Relaxed structures: Na

Shear strain was applied to pure Na between [110] and [001]. The strain is the decrease of the right angle between them, in hundredths of a radian. Only the atoms relaxed in the strained cells.

Na (Im-3m), relaxed in RPBE (SIESTA):
{"group": "Im-3m", "cell": {"a": 4.257}, "sites": [["Na", "2a", 0, 0, 0]]}

Na (Im-3m), +2.25% shear strain between [110] and [001], relaxed in PBEsol (our DFT code) (doubtful):
{"group": "C2/m", "cell": {"a": 4.173, "b": 5.9, "c": 3.575, "beta": 124.4}, "sites": [["Na", "2a", 0, 0, 0]]}

Na (Im-3m), +2.25% shear strain between [110] and [001], relaxed in PBE (VASP):
{"group": "C2/m", "cell": {"a": 4.171, "b": 5.899, "c": 3.574, "beta": 124.4}, "sites": [["Na", "2a", 0, 0, 0]]}

Na (Im-3m), +2.25% shear strain between [110] and [001], relaxed in RPBE (SIESTA):
{"group": "C2/m", "cell": {"a": 4.257, "b": 6.021, "c": 3.648, "beta": 124.4}, "sites": [["Na", "2a", 0, 0, 0]]}

Na (Im-3m), +4.5% shear strain between [110] and [001], relaxed in PBEsol (our DFT code) (doubtful):
{"group": "C2/m", "cell": {"a": 4.173, "b": 5.9, "c": 3.537, "beta": 123.54}, "sites": [["Na", "2a", 0, 0, 0]]}

Na (Im-3m), +4.5% shear strain between [110] and [001], relaxed in PBE (VASP):
{"group": "C2/m", "cell": {"a": 4.172, "b": 5.899, "c": 3.536, "beta": 123.54}, "sites": [["Na", "2a", 0, 0, 0]]}

Na (Im-3m), +4.5% shear strain between [110] and [001], relaxed in RPBE (SIESTA):
{"group": "C2/m", "cell": {"a": 4.258, "b": 6.021, "c": 3.609, "beta": 123.54}, "sites": [["Na", "2a", 0, 0, 0]]}

Na (Im-3m), +6.75% shear strain between [110] and [001], relaxed in PBEsol (our DFT code) (doubtful):
{"group": "C2/m", "cell": {"a": 4.175, "b": 5.9, "c": 3.499, "beta": 122.67}, "sites": [["Na", "2a", 0, 0, 0]]}

Na (Im-3m), +6.75% shear strain between [110] and [001], relaxed in PBE (VASP):
{"group": "C2/m", "cell": {"a": 4.174, "b": 5.899, "c": 3.498, "beta": 122.67}, "sites": [["Na", "2a", 0, 0, 0]]}

Na (Im-3m), +6.75% shear strain between [110] and [001], relaxed in r2SCAN (our DFT code):
{"group": "C2/m", "cell": {"a": 4.227, "b": 5.974, "c": 3.542, "beta": 122.67}, "sites": [["Na", "2a", 0, 0, 0]]}

Na (Im-3m), +6.75% shear strain between [110] and [001], relaxed in RPBE (SIESTA):
{"group": "C2/m", "cell": {"a": 4.26, "b": 6.021, "c": 3.57, "beta": 122.67}, "sites": [["Na", "2a", 0, 0, 0]]}
